Crystal record: BaCaHgP2 (P1)

BaCaHgP2 was derived from BaCaZnP2 (Cmc21) by replacing Zn by Hg, then rearranging the Ca and Ba atoms into a pattern of space group P1.

How was it computed?
The geometry is from r2SCAN (VASP, 520 eV cutoff). Single-point runs followed with the hybrid HSE06 (VASP).

Computing times, on virtual CPUs of a shared Intel Xeon server
Method | k-points | One run
r2SCAN (VASP) | 3×3×3 | not given
r2SCAN (GPAW) | 3×3×3 | 18 min on 8 CPUs
LC-ωPBE (VASP) | 2×2×2 | not given
HSE06 (VASP) | 2×2×2 | not given
One run is the wall time to compute the 20-atom cell from scratch, at fixed geometry with those k-points, plus any analysis of its bands, orbitals and charges, which differs between methods.

Spin-orbit coupling is left out of the properties listed below, though the crystal holds Hg. The formation energy's elemental references include orthorhombic P.

Where are the atoms?
The crystal is triclinic (P1). Its primitive cell in fractional coordinates:
a, b, c = 8.692, 8.707, 8.654 Å; α, β, γ = 85.86°, 79.79°, 120.12°
P 0.4334 0.3764 0.3716
P 0.9247 0.9064 0.3343
P 0.8719 0.301 0.6619
P 0.3845 0.7878 0.646
P 0.2941 0.2764 0.8628
P 0.7978 0.7779 0.8477
P 0.9654 0.4548 0.1159
P 0.4906 0.9809 0.1116
Ca 0.8942 0.0826 0.0475
Ca 0.6759 0.3597 0.9321
Ca 0.582 0.6107 0.6065
Ca 0.0759 0.1231 0.5974
Ba 0.3889 0.5779 0.0825
Ba 0.1721 0.8644 0.922
Ba 0.6405 0.1529 0.4085
Ba 0.1184 0.6732 0.4222
Hg 0.6339 0.966 0.8002
Hg 0.1361 0.4639 0.8014
Hg 0.773 0.6087 0.2191
Hg 0.2794 0.1228 0.2087

What is known of its stability?
At 0 K, the machine-learned potential PET-MAD-S 1.6+D3(BJ) finds no imaginary vibration at the zone centre. In r2SCAN another ordering, of space group Cmc21, lies 74 meV/atom lower.

What does the calculation predict?
Method | Band gap (eV) | Formation energy (eV/atom) | Volume per atom (Å³) | Harmonic-mean electron mass (m_e)
r2SCAN | 0.69 | −0.952 | 27.37 | 0.191
HSE06 | 1.04 | n/a | n/a | n/a

In r2SCAN the gap is direct in this ordered cell; the valence edge is mainly P p. LC-ωPBE typically makes a semiconductor's gap 4.5 eV too wide. The hybrid LC-ωPBE in the program VASP disagrees on the band gap, giving 5.28 eV. Local-orbital LDA in the program SIESTA disagrees on the band gap, giving 0.38 eV.